Relaxed structures: BiSbTe3

One point defect at a time was put into BiSbTe3: Bi vacancy (site 2 of 3); Bi-on-Te antisite (site 2 of 9). The perfect cell has 40 atoms. Its lattice was held, and the atoms relaxed.

A neutral Bi vacancy (site 2 of 3) in BiSbTe3 (Cm), 40-atom cell, relaxed in PBE+D3(BJ):
39
Lattice="-0.0025 -8.6598 0 4.9921 -0.0015 10.0311 -10.0017 0.0029 10.0161" pbc="T T T"
Bi 0.544 -1.083 2.006
Te -0.617 -3.452 3.477
Te -0.598 -7.538 3.748
Te -1.811 -1.119 6.113
Te -5.726 -7.57 6.222
Te -1.842 -5.331 6.244
Te 1.823 -3.267 6.19
Te 1.903 -7.569 6.284
Te -5.652 -3.203 6.315
Bi -3.128 -7.586 7.867
Sb -6.927 -5.407 7.873
Sb -3.118 -3.22 7.918
Sb 0.618 -1.091 7.869
Sb 0.713 -5.415 8.026
Sb -6.995 -1.052 8.159
Te -0.601 -7.587 9.89
Te -8.167 -7.512 9.934
Te -4.412 -5.406 9.89
Te 3.114 -5.411 9.945
Te -8.153 -3.244 9.92
Te -0.627 -3.235 9.87
Te -4.402 -1.087 9.929
Te 3.062 -1.068 9.936
Bi -1.886 -5.392 11.873
Bi -1.9 -1.101 11.923
Sb -5.7 -7.535 11.979
Bi -5.694 -3.311 12
Sb 1.919 -3.272 12.043
Bi 1.939 -7.555 12.078
Te -3.208 -7.563 13.619
Te -6.969 -5.499 13.639
Te 0.61 -5.349 13.738
Te -3.146 -3.257 13.717
Te 0.612 -1.142 13.718
Te -6.875 -1.035 13.708
Te -4.412 -5.463 16.224
Te -4.34 -1.005 16.326
Bi -5.645 -3.242 17.976
Sb -5.629 -7.566 18.064

A neutral Bi-on-Te antisite (site 2 of 9) in BiSbTe3 (Cm), 40-atom cell, relaxed in PBE+D3(BJ):
40
Lattice="-0.0025 -8.6598 0 4.9921 -0.0015 10.0311 -10.0017 0.0029 10.0161" pbc="T T T"
Bi 0.598 -5.427 1.906
Bi 0.619 -1.067 1.896
Te -0.701 -3.239 3.623
Te -0.638 -7.582 3.714
Te -5.685 -7.575 6.21
Te -1.862 -5.349 6.25
Te 1.817 -3.245 6.191
Te -1.818 -1.143 6.231
Te 1.875 -7.582 6.275
Te -5.61 -3.242 6.298
Sb -6.87 -5.417 7.936
Sb 0.606 -5.405 7.896
Sb -6.898 -1.07 7.927
Sb 0.579 -1.093 7.906
Bi -3.149 -7.568 7.962
Sb -3.149 -3.27 8.047
Te -8.113 -7.565 9.888
Te -0.612 -7.574 9.902
Bi -4.451 -5.417 9.928
Te 3.072 -5.414 9.943
Te -0.612 -3.255 9.906
Te -8.107 -3.247 9.898
Te -4.423 -1.082 9.943
Te 3.079 -1.08 9.952
Bi -1.917 -5.399 11.907
Bi -1.895 -1.097 11.908
Sb -5.63 -7.567 11.959
Bi 1.862 -7.575 11.997
Bi -5.622 -3.26 11.999
Sb 1.856 -3.242 11.951
Te -3.209 -7.583 13.642
Te -6.888 -5.473 13.713
Te 0.656 -5.346 13.716
Te -3.132 -3.243 13.73
Te 0.622 -1.14 13.696
Te -6.915 -1.021 13.729
Te -4.412 -5.47 16.264
Te -4.366 -1.024 16.289
Sb -5.629 -7.571 18.03
Bi -5.646 -3.249 17.982
